TaNb2ReS8 (P2/m)

TaNb2ReS8 was built from TaMo2ReS8 (P2/m; itself made from MoS2 by substitution) by replacing Mo by W, then replacing W by Nb.

r2SCAN+D3(BJ): meta-GGA DFT (VASP), gave the structure

Computing times, on virtual CPUs of a shared Intel Xeon server
Method | k-points | One run
r2SCAN+D3(BJ) (VASP) | 6×10×3 | not given
r2SCAN+D3(BJ) (GPAW) | 6×10×3 | 4.4 min on 8 CPUs
r2SCAN+rVV10 (VASP) | 6×10×3 | not given
One run is the wall time to compute the 12-atom cell from scratch, at fixed geometry with those k-points, plus any analysis of its bands, orbitals and charges, which differs between methods.

A machine-learned potential finds that this structure, once disturbed, distorts and gains at least 53 meV per atom. The formation energy's elemental references include the S8 molecule. The density of states is a broadened average over interpolated bands, and can be 20% or more from the value at the Fermi level itself.

The crystal is monoclinic (P2/m). Its primitive cell in JSON:
{"lattice_angstrom": [[5.7285, 0.0, 0.0083], [0.0, 3.3111, 0.0], [-1.8924, 0.0, 12.0784]], "species": ["S", "S", "S", "S", "S", "S", "S", "S", "Nb", "Nb", "Ta", "Re"], "fractional": [[0.1306, 0.0, 0.3734], [0.3736, 0.0, 0.1283], [0.1228, 0.5, 0.8723], [0.3821, 0.5, 0.6245], [0.6264, 0.0, 0.8717], [0.8694, 0.0, 0.6266], [0.6179, 0.5, 0.3755], [0.8772, 0.5, 0.1277], [0.0, 0.5, 0.5], [0.5, 0.5, 0.0], [0.0, 0.0, 0.0], [0.5, 0.0, 0.5]]}

Property | r2SCAN+D3(BJ)
Formation energy (eV/atom) | −1.028
Volume per atom (Å³) | 19.10
Density of states within 0.4 eV of E_F (states/eV per atom) | 0.46

It has no band gap in r2SCAN+D3(BJ), and the states at the Fermi level are mainly S p, Re d and Nb d.